Crystal record: In5As3Sb2 (C2/m)

The starting structure is that of InAs (Fm-3m), with 2/5 of the As replaced by Sb in one ordered arrangement.

We optimised the atoms and lattice with plane-wave PBEsol in our DFT code, keeping the symmetry. We then ran the hybrid HSE06 (our DFT code) and the hybrid HISS+SOC (our DFT code) on the result. For comparison we relaxed it with the machine-learned potential MACE-MPA-0.

Computing times, on virtual CPUs of a shared AMD EPYC server
Method | k-points | One run
PBEsol (our DFT code) | 7×7×5 | 79 s on 1 CPU
r2SCAN (VASP) | 7×7×5 | not given
SCAN+rVV10 (VASP) | 7×7×5 | not given
HSE06 (our DFT code) | 7×7×5 | 1.9 min on 12 CPUs
HISS+SOC (our DFT code) | 7×7×5 | 7.6 min on 16 CPUs
MACE-MPA-0 | n/a | under 1 s on 1 CPU
One run is the wall time to compute the 10-atom cell from scratch, at fixed geometry with those k-points, plus any analysis of its bands, orbitals and charges, which differs between methods.

PBEsol: This metal's shear constants change too much with the k-mesh or smearing to give. HSE06 tends to make a metal's bands too wide and its moments too large, so a GGA is often nearer to measurement. HISS+SOC tends to make a metal's bands too wide and its moments too large, so a GGA is often nearer to measurement. HISS is a doubly range-separated hybrid on PBE, with exact exchange only at middle range. The density of states is a broadened average over interpolated bands, and can be 20% or more from the value at the Fermi level itself.

Property | Method and value
Formation energy (eV/atom) | PBEsol gives −0.018, MACE-MPA-0 gives −0.016
Volume per atom (Å³) | PBEsol gives 24.53, MACE-MPA-0 gives 25.51
Bulk modulus (GPa) | PBEsol gives 64, MACE-MPA-0 gives 53
Density of states at E_F (states/eV per atom) | PBEsol gives 0.56, HSE06 gives 0.48, HISS+SOC gives 0.45
Highest phonon at Γ (cm⁻¹) | PBEsol gives 167, MACE-MPA-0 gives 139

It has no band gap in PBEsol, and the states at the Fermi level are mainly As p and Sb p. It has none in HSE06 or HISS+SOC either.

At 0 K, PBEsol finds no imaginary vibration at the zone centre, though MACE-MPA-0 finds a vibration that is very soft or unstable.

The crystal is monoclinic (C2/m). Its primitive cell in fractional coordinates:
a, b, c = 7.056, 7.056, 9.109 Å; α, β, γ = 129.17°, 129.17°, 48.61°
As 0 0 0.5
As 0.7949 0.7949 0.6998
As 0.2051 0.2051 0.3002
In 0.2812 0.2812 0.6684
In 0.7188 0.7188 0.3316
In 0.082 0.082 0.8844
In 0.5 0.5 0.5
In 0.918 0.918 0.1156
Sb 0.6022 0.6022 0.9089
Sb 0.3978 0.3978 0.0911